Relaxed structures: HfPt4S2Se8

The amount of P in HfPt4S2Se8 was varied, by putting it in place of one Se atom (site 1 of 4) in cells of 60 and 15 atoms. In each cell the atoms and the lattice relaxed.

HfPt4S2Se8 (P-3m1), relaxed in r2SCAN+D3(BJ):
{"group": "P-3m1", "cell": {"a": 3.688, "c": 27.391}, "sites": [["Hf", "1a", 0, 0, 0], ["Pt", "2c", 0, 0, 0.2051], ["Pt", "2c", 0, 0, 0.4015], ["S", "2d", "1/3", "2/3", 0.8381], ["Se", "2d", "1/3", "2/3", 0.0578], ["Se", "2d", "1/3", "2/3", 0.2522], ["Se", "2d", "1/3", "2/3", 0.4497], ["Se", "2d", "1/3", "2/3", 0.6466]]}

HfPt4S2Se8 (P-3m1), relaxed in rVV10:
{"group": "P-3m1", "cell": {"a": 3.772, "c": 27.004}, "sites": [["Hf", "1a", 0, 0, 0], ["Pt", "2c", 0, 0, 0.206], ["Pt", "2c", 0, 0, 0.4019], ["S", "2d", "1/3", "2/3", 0.8384], ["Se", "2d", "1/3", "2/3", 0.0592], ["Se", "2d", "1/3", "2/3", 0.2547], ["Se", "2d", "1/3", "2/3", 0.4517], ["Se", "2d", "1/3", "2/3", 0.6479]]}

P substituting for Se (site 1 of 4) in HfPt4S2Se8 (P-3m1), 3.12% P, relaxed in r2SCAN+D3(BJ):
{"group": "P3m1", "cell": {"a": 7.38, "c": 26.942}, "sites": [["Hf", "1b", "1/3", "2/3", 0.001], ["Hf", "3d", 0.3255, 0.1627, 0.0021], ["P", "1a", 0, 0, 0.056], ["Pt", "1b", "1/3", "2/3", 0.2014], ["Pt", "1b", "1/3", "2/3", 0.3999], ["Pt", "1b", "1/3", "2/3", 0.5994], ["Pt", "1b", "1/3", "2/3", 0.7981], ["Pt", "3d", 0.3332, 0.1666, 0.2018], ["Pt", "3d", 0.3333, 0.1667, 0.5994], ["Pt", "3d", 0.3333, 0.1667, 0.3999], ["Pt", "3d", 0.3334, 0.1667, 0.798], ["S", "1a", 0, 0, 0.8416], ["S", "1c", "2/3", "1/3", 0.1583], ["S", "3d", 0.1658, 0.3315, 0.1577], ["S", "3d", 0.5001, 0.0003, 0.8418], ["Se", "1a", 0, 0, 0.2496], ["Se", "1a", 0, 0, 0.4488], ["Se", "1a", 0, 0, 0.6483], ["Se", "1c", "2/3", "1/3", 0.351], ["Se", "1c", "2/3", "1/3", 0.5505], ["Se", "1c", "2/3", "1/3", 0.7501], ["Se", "1c", "2/3", "1/3", 0.9437], ["Se", "3d", 0, 0.5, 0.6483], ["Se", "3d", 0.0005, 0.5003, 0.2495], ["Se", "3d", 0.0015, 0.5008, 0.0597], ["Se", "3d", 0.1667, 0.3333, 0.5505], ["Se", "3d", 0.1667, 0.3333, 0.3511], ["Se", "3d", 0.1668, 0.3335, 0.7501], ["Se", "3d", 0.1675, 0.3351, 0.942], ["Se", "3d", 0.5, 0, 0.4488]]}

P substituting for Se (site 1 of 4) in HfPt4S2Se8 (P-3m1), 3.12% P, relaxed in rVV10:
{"group": "P3m1", "cell": {"a": 7.545, "c": 26.743}, "sites": [["Hf", "1b", "1/3", "2/3", 0.0006], ["Hf", "3d", 0.3242, 0.1621, 0.0019], ["P", "1a", 0, 0, 0.056], ["Pt", "1b", "1/3", "2/3", 0.2028], ["Pt", "1b", "1/3", "2/3", 0.4007], ["Pt", "1b", "1/3", "2/3", 0.5989], ["Pt", "1b", "1/3", "2/3", 0.7968], ["Pt", "3d", 0.3331, 0.1666, 0.2032], ["Pt", "3d", 0.3333, 0.1667, 0.5989], ["Pt", "3d", 0.3333, 0.1667, 0.4007], ["Pt", "3d", 0.3334, 0.1667, 0.7967], ["S", "1a", 0, 0, 0.8414], ["S", "1c", "2/3", "1/3", 0.1586], ["S", "3d", 0.1657, 0.3315, 0.158], ["S", "3d", 0.5002, 0.0003, 0.8416], ["Se", "1a", 0, 0, 0.2523], ["Se", "1a", 0, 0, 0.451], ["Se", "1a", 0, 0, 0.6492], ["Se", "1c", "2/3", "1/3", 0.3504], ["Se", "1c", "2/3", "1/3", 0.5486], ["Se", "1c", "2/3", "1/3", 0.7476], ["Se", "1c", "2/3", "1/3", 0.9424], ["Se", "3d", 0, 0.5, 0.6492], ["Se", "3d", 0.0005, 0.5002, 0.2522], ["Se", "3d", 0.0013, 0.5007, 0.0602], ["Se", "3d", 0.1667, 0.3333, 0.5486], ["Se", "3d", 0.1667, 0.3334, 0.3505], ["Se", "3d", 0.1667, 0.3335, 0.7475], ["Se", "3d", 0.1677, 0.3354, 0.9405], ["Se", "3d", 0.5, 0, 0.451]]}

P substituting for Se (site 1 of 4) in HfPt4S2Se8 (P-3m1), 12.5% P, relaxed in r2SCAN+D3(BJ):
15
Lattice="3.6751 0 0 -1.8376 3.1828 0 0 0 26.6237" pbc="T T T"
Hf 0 0 0.22
P 0 2.122 1.696
S 1.838 1.061 4.04
Pt 0 0 5.249
Se 0 2.122 6.543
Se 1.838 1.061 9.221
Pt 0 0 10.545
Se 0 2.122 11.871
Se 1.838 1.061 14.619
Pt 0 0 15.944
Se 0 2.122 17.27
Se 1.838 1.061 20.044
Pt 0 0 21.343
S 0 2.122 22.531
Se 1.838 1.061 25.228

P substituting for Se (site 1 of 4) in HfPt4S2Se8 (P-3m1), 12.5% P, relaxed in rVV10:
15
Lattice="3.7616 0 0 -1.8808 3.2576 0 0 0 26.4027" pbc="T T T"
Hf 0 0 0.182
P 0 2.172 1.631
S 1.881 1.086 4.032
Pt 0 0 5.261
Se 0 2.172 6.576
Se 1.881 1.086 9.162
Pt 0 0 10.512
Se 0 2.172 11.862
Se 1.881 1.086 14.462
Pt 0 0 15.812
Se 0 2.172 17.163
Se 1.881 1.086 19.792
Pt 0 0 21.112
S 0 2.172 22.32
Se 1.881 1.086 24.94
